Monoclinic Ba2Ni2Sn from first principles

This crystal was derived from Ba2Au2Sn (C2/c) by replacing Au by Ni.

The geometry is from r2SCAN (our DFT code, 500 eV cutoff) under symmetry constraints. Single-point runs followed with the hybrid HSE06 (our DFT code). Values from PBEsol (our DFT code) and the machine-learned potential SevenNet-0 follow a separate relaxation.

Computing times, on virtual CPUs of a shared Intel Xeon server
Method | k-points | One run
r2SCAN (our DFT code) | 6×6×4 | 2.5 min on 2 CPUs
r2SCAN (VASP) | 6×6×4 | not given
PBEsol (our DFT code) | 6×6×4 | 3.4 min on 1 CPU
r2SCAN+rVV10 (our DFT code) | 6×6×4 | 3.1 min on 1 CPU
HSE06 (our DFT code) | 6×6×4 | 2.8 min on 8 CPUs
HISS (our DFT code) | 6×6×4 | 3.2 min on 8 CPUs
SevenNet-0 | n/a | under 1 s on 1 CPU
One run is the wall time to compute the 10-atom cell from scratch, at fixed geometry with those k-points, plus any analysis of its bands, orbitals and charges, which differs between methods.

A machine-learned potential finds that this structure, once disturbed, distorts and gains at least 20 meV per atom. The properties listed below are for a state with no moment on Ni. HSE06 tends to make a metal's bands too wide and its moments too large, so a GGA is often nearer to measurement. The density of states is a broadened average over interpolated bands, and can be 20% or more from the value at the Fermi level itself.

The crystal is monoclinic (C2/c). Its primitive cell in POSCAR format:
Ba2Ni2Sn
1.0
5.0739 -3.1271 0.1325
5.0739 3.1271 0.1325
-1.983 0 8.0163
Sn Ba Ni
2 4 4
Direct
0.3925 0.6075 0.75
0.6075 0.3925 0.25
0.0126 0.2782 0.6421
0.9874 0.7218 0.3579
0.7218 0.9874 0.8579
0.2782 0.0126 0.1421
0.7815 0.5005 0.9975
0.2185 0.4995 0.0025
0.4995 0.2185 0.5025
0.5005 0.7815 0.4975

At 0 K, PBEsol finds no imaginary vibration at the zone centre.

Formation energy (eV/atom): r2SCAN gives −0.185, PBEsol gives −0.226, SevenNet-0 gives −0.249
Volume per atom (Å³): r2SCAN gives 25.60, PBEsol gives 24.31, SevenNet-0 gives 26.67
Bulk modulus (GPa): PBEsol gives 51, SevenNet-0 gives 41
Density of states at E_F (states/eV per atom): r2SCAN gives 0.77, HSE06 gives 0.60, PBEsol gives 0.77
Shear modulus (GPa): PBEsol gives 20, SevenNet-0 gives 16
Debye temperature from elasticity (K): PBEsol gives 196, SevenNet-0 gives 179
Highest phonon at Γ (cm⁻¹): PBEsol gives 150, SevenNet-0 gives 124

It has no band gap in r2SCAN. It has none in HSE06 or HISS either.